Fe3Ni5 (P2/m)

The starting structure is that of Ni (Fm-3m), with 3/8 of the Ni replaced by Fe in one ordered arrangement.

We optimised the atoms and lattice with plane-wave LDA in VASP, keeping the symmetry. For comparison we relaxed it with the machine-learned potential PET-OMat-S.

Computing times, on virtual CPUs of a shared server
Method | k-points | One run
LDA (VASP) | 9×16×5 | 3.7 min on 8 CPUs
PET-OMat-S | n/a | under 1 s on 1 CPU
One run is the wall time to compute the 8-atom cell from scratch, at fixed geometry with those k-points, plus any analysis of its bands, orbitals and charges, which differs between methods.

The density of states is a broadened average over interpolated bands, and can be 20% or more from the value at the Fermi level itself. Bulk Fe3Ni5 was computed with parallel spins. At its relaxed geometry under LDA, one antiparallel start ends about 30 meV per magnetic atom higher, and no other order was tried.

The crystal is monoclinic (P2/m). Its primitive cell in POSCAR format:
Fe3Ni5
1.0
4.2472 0 0.0004
0 2.427 0
-1.415 0 7.9709
Fe Ni
3 5
Direct
0 0 0.5
0.7482 0.5 0.249
0.2518 0.5 0.751
0.2495 0 0.2501
0.5 0 0
0.7505 0 0.7499
0 0.5 0
0.5 0.5 0.5

At 0 K, PET-OMat-S finds no imaginary vibration in a supercell of 64 atoms.

Property | LDA | PET-OMat-S
Formation energy (eV/atom) | 0.004 | −0.024
Spin moment per atom (μB) | 1.25 | n/a
Volume per atom (Å³) | 10.27 | 10.45
Bulk modulus (GPa) | n/a | 250
Density of states within 0.4 eV of E_F (states/eV per atom) | 1.26 | n/a

It has no band gap in LDA, and the states at the Fermi level are mainly Ni d and Fe d. In Quantum ESPRESSO, LDA gives a density of states within 0.4 eV of E_F of 1.11 states/eV per atom. The force field EAM disagrees on the bulk modulus, giving 151 GPa.